Relaxed structures: NbVCO

Films of NbVCO with (11-20) faces were cut to different thicknesses. Each has the bulk's composition, and bare surfaces. The in-plane lattice was held at the bulk's, and all atoms relaxed.

NbVCO (R3m), relaxed in r2SCAN (VASP):
{"group": "R3m", "cell": {"a": 3.066, "c": 15.343}, "sites": [["C", "3a", 0, 0, 0.0075], ["Nb", "3a", 0, 0, 0.2587], ["O", "3a", 0, 0, 0.5013], ["V", "3a", 0, 0, 0.7325]]}

NbVCO (R3m), relaxed in PBEsol (Quantum ESPRESSO):
{"group": "R3m", "cell": {"a": 3.038, "c": 15.322}, "sites": [["C", "3a", 0, 0, 0.0074], ["Nb", "3a", 0, 0, 0.2582], ["O", "3a", 0, 0, 0.5018], ["V", "3a", 0, 0, 0.7326]]}

The (11-20) surface of NbVCO (R3m), 4.6 Å film, relaxed in r2SCAN (VASP):
12
Lattice="5.412 -0.0127 0 -1.7249 5.0221 0 0 0 16.0394" pbc="T T F"
C -0.698 2.438 6.414
Nb 3.068 3.55 6.606
O 2.489 0.108 6.698
V 0.817 1.309 6.856
Nb 3.64 1.248 8.02
O 1.705 2.734 8.02
V -0.068 3.756 8.02
C 3.649 5.004 8.02
V 0.817 1.309 9.183
O 2.489 0.108 9.341
Nb 3.068 3.55 9.433
C -0.698 2.438 9.626

The (11-20) surface of NbVCO (R3m), 4.6 Å film, relaxed in PBEsol (Quantum ESPRESSO):
12
Lattice="5.4 0.0003 0 -1.7091 4.9762 0 0 0 16.0394" pbc="T T F"
C -0.721 2.442 6.45
Nb 3.009 3.566 6.632
O 2.531 0.065 6.693
V 0.842 1.321 6.841
Nb 3.64 1.217 8.02
O 1.692 2.688 8.02
V -0.05 3.705 8.02
C -1.704 4.972 8.02
V 0.842 1.321 9.198
O 2.531 0.065 9.347
Nb 3.009 3.566 9.407
C -0.721 2.442 9.59

The (11-20) surface of NbVCO (R3m), 6.1 Å film, relaxed in r2SCAN (VASP):
16
Lattice="5.412 -0.0127 0 -1.7249 5.0221 0 0 0 17.5591" pbc="T T F"
C -0.718 2.452 6.335
Nb 2.979 3.589 6.645
O 0.932 4.973 6.741
V 0.799 1.388 6.827
Nb 3.695 1.284 7.913
V -0.137 3.74 7.862
C 0.048 0.053 8.037
O 1.739 2.572 8.067
O 2.602 0.061 9.492
C -0.815 2.564 9.522
Nb 2.833 3.795 9.646
V 0.725 1.229 9.697
V -0.064 3.899 10.732
O 1.794 2.461 10.818
Nb 3.842 1.078 10.914
C -1.581 4.963 11.224

The (11-20) surface of NbVCO (R3m), 6.1 Å film, relaxed in PBEsol (Quantum ESPRESSO):
16
Lattice="5.4 0.0003 0 -1.7091 4.9762 0 0 0 17.5591" pbc="T T F"
C -0.721 2.444 6.388
Nb 2.947 3.583 6.676
O 0.94 4.927 6.729
V 0.826 1.375 6.855
Nb 3.695 1.266 7.933
V -0.106 3.705 7.883
C 0.058 0.042 8.039
O 1.725 2.565 8.075
O 2.58 0.077 9.484
C -0.797 2.53 9.521
Nb 2.84 3.754 9.626
V 0.749 1.217 9.677
V -0.029 3.863 10.704
O 1.794 2.438 10.831
Nb 3.802 1.095 10.884
C -1.576 4.932 11.171

The (11-20) surface of NbVCO (R3m), 7.6 Å film, relaxed in r2SCAN (VASP):
20
Lattice="5.412 -0.0127 0 -1.7249 5.0221 0 0 0 19.0789" pbc="T T F"
C -0.71 2.461 6.301
Nb 2.985 3.575 6.603
V 0.802 1.399 6.776
O 0.932 4.954 6.759
V -0.117 3.711 7.84
Nb 3.671 1.28 7.88
C 0.056 0.041 7.986
O 1.743 2.545 8.11
O 2.71 0.075 9.539
V 0.61 1.243 9.539
C -0.803 2.565 9.539
Nb 2.96 3.8 9.539
O 1.743 2.545 10.969
C 0.056 0.041 11.093
Nb 3.671 1.28 11.199
V -0.117 3.711 11.239
V 0.802 1.399 12.303
O 0.932 4.954 12.32
Nb 2.985 3.575 12.476
C -0.71 2.461 12.778

The (11-20) surface of NbVCO (R3m), 7.6 Å film, relaxed in PBEsol (Quantum ESPRESSO):
20
Lattice="5.4 0.0003 0 -1.7091 4.9762 0 0 0 19.0789" pbc="T T F"
C -0.691 2.484 6.379
Nb 2.964 3.59 6.627
V 0.833 1.401 6.832
O 0.935 4.923 6.769
Nb 3.682 1.284 7.899
V -0.089 3.705 7.938
C 0.037 0.015 7.985
O 1.768 2.559 8.091
O 2.606 0.078 9.539
V 0.623 1.089 9.539
C -0.768 2.491 9.539
Nb 2.926 3.7 9.539
O 1.768 2.559 10.988
C 0.037 0.015 11.094
V -0.089 3.705 11.141
Nb 3.682 1.284 11.18
V 0.833 1.401 12.247
O 0.935 4.923 12.309
Nb 2.964 3.59 12.451
C -0.691 2.484 12.7

The (11-20) surface of NbVCO (R3m), 9.1 Å film, relaxed in r2SCAN (VASP):
24
Lattice="5.412 -0.0127 0 -1.7249 5.0221 0 0 0 20.5986" pbc="T T F"
C -0.687 2.451 6.306
Nb 2.986 3.562 6.614
V 0.833 1.386 6.8
O 0.939 4.95 6.766
V -0.14 3.72 7.847
Nb 3.687 1.294 7.877
C 0.053 0.051 7.988
O 1.746 2.545 8.105
C -0.794 2.554 9.476
O 2.679 0.03 9.577
V 0.66 1.218 9.581
Nb 2.905 3.805 9.554
Nb 3.767 1.294 11.045
O 1.817 2.541 11.022
V -0.203 3.729 11.018
C 0.068 0.043 11.123
O 2.609 0.034 12.494
C -0.809 2.562 12.61
Nb 2.825 3.806 12.722
V 0.723 1.209 12.751
O 1.802 2.439 13.833
V -0.03 3.898 13.798
Nb 3.848 1.05 13.985
C -1.549 4.962 14.293

The (11-20) surface of NbVCO (R3m), 9.1 Å film, relaxed in PBEsol (Quantum ESPRESSO):
24
Lattice="5.4 0.0003 0 -1.7091 4.9762 0 0 0 20.5986" pbc="T T F"
C -0.697 2.447 6.369
Nb 2.957 3.569 6.663
V 0.838 1.377 6.842
O 0.95 4.909 6.775
Nb 3.686 1.283 7.92
V -0.112 3.686 7.89
C 0.064 0.04 8.011
O 1.754 2.528 8.117
C -0.776 2.533 9.496
O 2.674 0.024 9.583
V 0.666 1.202 9.578
Nb 2.895 3.771 9.559
Nb 3.75 1.283 11.04
O 1.82 2.512 11.015
V -0.189 3.691 11.021
C 0.079 0.045 11.102
O 2.608 0.04 12.482
C -0.79 2.528 12.588
V 0.742 1.198 12.709
Nb 2.831 3.771 12.679
O 1.805 2.421 13.823
V -0.017 3.865 13.756
Nb 3.812 1.081 13.935
C -1.551 4.935 14.23
